Relaxed structures: Ti4Mo4C5

One point defect at a time was put into Ti4Mo4C5: C vacancy (site 1 of 4); Ti vacancy (site 1 of 3). The perfect cell has 26 atoms. Its lattice was held, and the atoms relaxed.

A neutral C vacancy (site 1 of 4) in Ti4Mo4C5 (Cm), 26-atom cell, relaxed in PBE:
25
Lattice="-1.7574 -3.0464 -4.9582 -1.7574 3.0464 -4.9582 10.4081 0 -0.0275" pbc="T T T"
Mo -1.729 -0.004 -8.768
Ti 3.431 0.035 -8.694
C 5.169 0.005 -7.45
C -0.05 -0.003 -7.419
Ti 4.34 -1.487 -6.257
Ti -0.853 -1.576 -6.207
Ti 6.922 -0.022 -6.218
Ti 4.371 1.476 -6.221
Ti -0.846 1.573 -6.212
Mo 1.638 -0.005 -6.129
C -1.761 -3.029 -4.97
C 0.84 -1.528 -4.97
C 3.49 -0.006 -4.989
C 0.839 1.516 -4.966
C 6.048 1.524 -4.978
Mo 5.215 0.044 -3.769
Mo 2.559 -1.49 -3.722
Mo 7.762 -1.545 -3.715
Ti -0.019 -0.018 -3.705
Mo 2.534 1.485 -3.716
Mo 7.728 1.579 -3.726
C 1.72 -0.004 -2.481
C 6.922 -0.007 -2.487
Ti 3.468 0 -1.276
Mo 8.629 -0.038 -1.226

A neutral Ti vacancy (site 1 of 3) in Ti4Mo4C5 (Cm), 26-atom cell, relaxed in PBE:
25
Lattice="-1.7574 -3.0464 -4.9582 -1.7574 3.0464 -4.9582 10.4081 0 -0.0275" pbc="T T T"
Mo -1.707 0.029 -8.745
Ti 3.42 -0.041 -8.707
C 5.155 -0.008 -7.518
C -0.039 0.026 -7.39
Ti 6.854 -0.061 -6.281
Ti 4.353 1.399 -6.259
Ti -0.827 -1.558 -6.186
Ti -0.83 1.587 -6.188
Mo 1.668 0.04 -6.078
C 6.034 -1.565 -4.992
C 3.474 -0.072 -5.025
C 6.032 1.492 -5.012
C 0.859 1.56 -4.953
C 0.868 -1.495 -4.944
Mo 5.257 -0.078 -3.881
Mo 7.766 -1.581 -3.771
Mo 2.569 -1.423 -3.689
Ti 0.013 0.034 -3.686
Mo 2.571 1.549 -3.676
Mo 7.712 1.556 -3.716
C 6.81 0.011 -2.46
C 1.752 0.021 -2.442
Ti 3.511 0.032 -1.23
Mo 8.522 0.022 -1.23
C 0.01 -0.005 -0.017
